Computed properties of GaIn3B2N6 (Cm)

This crystal was built from GaAl3B2N6 (Cm; itself made from AlN by substitution) by replacing Al by Sc, then replacing Sc by In.

How was it computed?
The geometry is from PBE (420 eV cutoff) under symmetry constraints. Single-point runs followed with the hybrid HSE06 and r2SCAN+SOC.

Computing times, on virtual CPUs of a shared Intel Xeon (Granite Rapids) server
Method | k-points | One run
PBE | 8×8×4 | 3 min on 1 CPU
r2SCAN+SOC | 8×8×4 | 12 min on 2 CPUs
HSE06 | 4×4×2 | 2.4 min on 2 CPUs
One run is the wall time to compute the 12-atom cell from scratch, at fixed geometry with those k-points, plus any analysis of its bands, orbitals and charges, which differs between methods.

A machine-learned potential finds that this structure, once disturbed, distorts and gains at least 165 meV per atom.

Where are the atoms?
The crystal is monoclinic (Cm). Its primitive cell in POSCAR format:
GaIn3B2N6
1.0
0 -3.1455 0
-6.0021 1.5727 -0.0769
1.8335 0 -7.2105
B N In Ga
2 6 3 1
Direct
0.1182 0.2363 0.235
0.0481 0.0961 0.577
0.8586 0.7172 0.8409
0.2229 0.4459 0.1518
0.545 0.09 0.1482
0.9261 0.8522 0.4684
0.1404 0.2807 0.4513
0.5664 0.1328 0.7087
0.7079 0.4158 0.9532
0.4045 0.8091 0.275
0.7648 0.5295 0.5525
0.4572 0.9144 0.8779

What does the calculation predict?
Band gap (eV): PBE gives 0.72, HSE06 gives 1.78, r2SCAN+SOC gives 1.01
Formation energy (eV/atom): PBE gives −0.035
Volume per atom (Å³): PBE gives 11.38
Harmonic-mean electron mass (m_e): PBE gives 0.155

In PBE the gap is direct; the valence edge is mainly N p; the conduction edge is mainly N s and In s. The machine-learned potential PET-OMAD-S disagrees on the formation energy, giving −0.212 eV/atom.

What is known of its stability?
At 0 K, PBE finds a vibration that is very soft or unstable.